Relaxed structures: PtN2O2

Hydrostatic pressure was applied to PtN2O2. The atoms and the lattice relaxed at each pressure.

PtN2O2 (R-3m), relaxed in rVV10 (VASP) (doubtful: it relaxed to a cell whose proportions differ from the given one's by over 8%):
{"group": "R-3m", "cell": {"a": 3.208, "c": 23.17}, "sites": [["N", "6c", 0, 0, 0.476], ["O", "6c", 0, 0, 0.2928], ["Pt", "3a", 0, 0, 0]]}

PtN2O2 (R-3m), relaxed in r2SCAN+D3(BJ) (our DFT code) (doubtful: two programs disagree under rVV10):
{"group": "R-3m", "cell": {"a": 3.136, "c": 23.916}, "sites": [["N", "6c", 0, 0, 0.4772], ["O", "6c", 0, 0, 0.2948], ["Pt", "3a", 0, 0, 0]]}

PtN2O2 (R-3m), relaxed in LDA (our DFT code) (doubtful: it relaxed to a cell whose proportions differ from the given one's by over 8%):
{"group": "R-3m", "cell": {"a": 3.12, "c": 22.631}, "sites": [["N", "6c", 0, 0, 0.4758], ["O", "6c", 0, 0, 0.2936], ["Pt", "3a", 0, 0, 0]]}

PtN2O2 (R-3m), relaxed in rev-vdW-DF2 (CP2K):
{"group": "R-3m", "cell": {"a": 3.17, "c": 23.72}, "sites": [["N", "6c", 0, 0, 0.4764], ["O", "6c", 0, 0, 0.2937], ["Pt", "3a", 0, 0, 0]]}

PtN2O2 (R-3m), at 1 GPa, relaxed in HSE06+D3 (VASP) (doubtful: two programs disagree under rVV10):
{"group": "R-3m", "cell": {"a": 3.115, "c": 23.729}, "sites": [["N", "6c", 0, 0, 0.4768], ["O", "6c", 0, 0, 0.2948], ["Pt", "3a", 0, 0, 0]]}

PtN2O2 (R-3m), at 1 GPa, relaxed in rVV10 (VASP) (doubtful: it relaxed to a cell whose proportions differ from the given one's by over 8%):
{"group": "R-3m", "cell": {"a": 3.201, "c": 22.57}, "sites": [["N", "6c", 0, 0, 0.4753], ["O", "6c", 0, 0, 0.2917], ["Pt", "3a", 0, 0, 0]]}

PtN2O2 (R-3m), at 1 GPa, relaxed in r2SCAN+D3(BJ) (our DFT code) (doubtful: two programs disagree under rVV10):
{"group": "R-3m", "cell": {"a": 3.13, "c": 23.13}, "sites": [["N", "6c", 0, 0, 0.4764], ["O", "6c", 0, 0, 0.2935], ["Pt", "3a", 0, 0, 0]]}

PtN2O2 (R-3m), at 1 GPa, relaxed in LDA (our DFT code):
{"group": "R-3m", "cell": {"a": 3.115, "c": 21.978}, "sites": [["N", "6c", 0, 0, 0.4751], ["O", "6c", 0, 0, 0.2924], ["Pt", "3a", 0, 0, 0]]}

PtN2O2 (R-3m), at 1 GPa, relaxed in rev-vdW-DF2 (CP2K):
{"group": "R-3m", "cell": {"a": 3.163, "c": 23.03}, "sites": [["N", "6c", 0, 0, 0.4757], ["O", "6c", 0, 0, 0.2925], ["Pt", "3a", 0, 0, 0]]}

PtN2O2 (R-3m), at 2 GPa, relaxed in HSE06+D3 (VASP):
{"group": "R-3m", "cell": {"a": 3.109, "c": 23.165}, "sites": [["N", "6c", 0, 0, 0.4762], ["O", "6c", 0, 0, 0.2938], ["Pt", "3a", 0, 0, 0]]}

PtN2O2 (R-3m), at 2 GPa, relaxed in rVV10 (VASP):
{"group": "R-3m", "cell": {"a": 3.194, "c": 22.136}, "sites": [["N", "6c", 0, 0, 0.4749], ["O", "6c", 0, 0, 0.2909], ["Pt", "3a", 0, 0, 0]]}

PtN2O2 (R-3m), at 2 GPa, relaxed in r2SCAN+D3(BJ) (our DFT code):
{"group": "R-3m", "cell": {"a": 3.125, "c": 22.585}, "sites": [["N", "6c", 0, 0, 0.4758], ["O", "6c", 0, 0, 0.2925], ["Pt", "3a", 0, 0, 0]]}

PtN2O2 (R-3m), at 2 GPa, relaxed in LDA (our DFT code):
{"group": "R-3m", "cell": {"a": 3.111, "c": 21.521}, "sites": [["N", "6c", 0, 0, 0.4746], ["O", "6c", 0, 0, 0.2915], ["Pt", "3a", 0, 0, 0]]}

PtN2O2 (R-3m), at 2 GPa, relaxed in rev-vdW-DF2 (CP2K):
{"group": "R-3m", "cell": {"a": 3.156, "c": 22.531}, "sites": [["N", "6c", 0, 0, 0.4752], ["O", "6c", 0, 0, 0.2915], ["Pt", "3a", 0, 0, 0]]}

PtN2O2 (R-3m), at 3 GPa, relaxed in HSE06+D3 (VASP):
{"group": "R-3m", "cell": {"a": 3.104, "c": 22.715}, "sites": [["N", "6c", 0, 0, 0.4758], ["O", "6c", 0, 0, 0.293], ["Pt", "3a", 0, 0, 0]]}

PtN2O2 (R-3m), at 3 GPa, relaxed in rVV10 (VASP):
{"group": "R-3m", "cell": {"a": 3.188, "c": 21.781}, "sites": [["N", "6c", 0, 0, 0.4745], ["O", "6c", 0, 0, 0.2902], ["Pt", "3a", 0, 0, 0]]}

PtN2O2 (R-3m), at 3 GPa, relaxed in r2SCAN+D3(BJ) (our DFT code):
{"group": "R-3m", "cell": {"a": 3.12, "c": 22.165}, "sites": [["N", "6c", 0, 0, 0.4754], ["O", "6c", 0, 0, 0.2917], ["Pt", "3a", 0, 0, 0]]}

PtN2O2 (R-3m), at 3 GPa, relaxed in LDA (our DFT code):
{"group": "R-3m", "cell": {"a": 3.106, "c": 21.163}, "sites": [["N", "6c", 0, 0, 0.4742], ["O", "6c", 0, 0, 0.2908], ["Pt", "3a", 0, 0, 0]]}

PtN2O2 (R-3m), at 3 GPa, relaxed in rev-vdW-DF2 (CP2K):
{"group": "R-3m", "cell": {"a": 3.15, "c": 22.168}, "sites": [["N", "6c", 0, 0, 0.4748], ["O", "6c", 0, 0, 0.2909], ["Pt", "3a", 0, 0, 0]]}
